BaCaRu2O6 (P3m1)

This crystal was derived from BaRuO3 (P3m1) by replacing 50% of the Ba by Pb in an ordered pattern, then replacing Pb by Ca.

How was it computed?
The geometry is from r2SCAN (VASP, 520 eV cutoff) under symmetry constraints. Values from the machine-learned potential SevenNet-0 follow a separate relaxation.

Computing times, on virtual CPUs of a shared AMD EPYC server
Method | k-points | One run
r2SCAN (VASP) | 6×6×6 | not given
r2SCAN (GPAW) | 6×6×6 | 18 min on 8 CPUs
TPSS (VASP) | 6×6×6 | not given
MS-B86bl (VASP) | 6×6×6 | not given
SevenNet-0 | n/a | under 1 s on 1 CPU
PBEsol+DMFT (w2dynamics) | 8×8×8 | not given
One run is the wall time to compute the 10-atom cell from scratch, at fixed geometry with those k-points, plus any analysis of its bands, orbitals and charges, which differs between methods. DMFT's k-points and times are for primitive cells, which can have fewer atoms, and one run covers its bands and all the iterations of its loop.

A machine-learned potential finds that this structure, once disturbed, distorts and gains at least 42 meV per atom. The density of states is a broadened average over interpolated bands, and can be 20% or more from the value at the Fermi level itself. The k-mesh alone can make changes of about 3% in the density of states, so its trend here is hardly resolved.

Where are the atoms?
The crystal is trigonal (P3m1). Its primitive cell in POSCAR format:
BaCaRu2O6
1.0
2.8273 0 4.8971
-5.6547 0 0
0 -5.0969 0
O Ru Ca Ba
6 2 1 1
Direct
0.5113 0.4887 0.9021
0.5113 0.0226 0.9021
0.9774 0.4887 0.9021
0.8253 0.1747 0.3943
0.8253 0.6505 0.3943
0.3495 0.1747 0.3943
0.6667 0.3333 0.1517
0.6667 0.3333 0.6519
0 0 0.084
0.3333 0.6667 0.4984

What does the calculation predict?
Formation energy (eV/atom): r2SCAN gives −1.944, SevenNet-0 gives −1.745
Volume per atom (Å³): r2SCAN gives 14.11, SevenNet-0 gives 14.99
Density of states at E_F (states/eV per atom): r2SCAN gives 0.68

It has no band gap in r2SCAN, and the states at the Fermi level are mainly Ru d and O p. The hybrid HSE06 in the program VASP has no result, as it failed a test of convergence. Dynamical mean-field theory (PBEsol+DMFT in w2dynamics; U = 4.8 eV and J = 0.62 eV on Ru d; a static U of 8 eV on O p) describes the paramagnet at 600 K. Such results depend on U and J, and some true Mott insulators stay metals. The paramagnet is a metal whose quasiparticles are damped, so its mass enhancement is rough. It has a mass enhancement of 1.9 and unscreened d moments of up to 0.9 μB.

What is known of its stability?
At 0 K, SevenNet-0 finds it unstable against strain.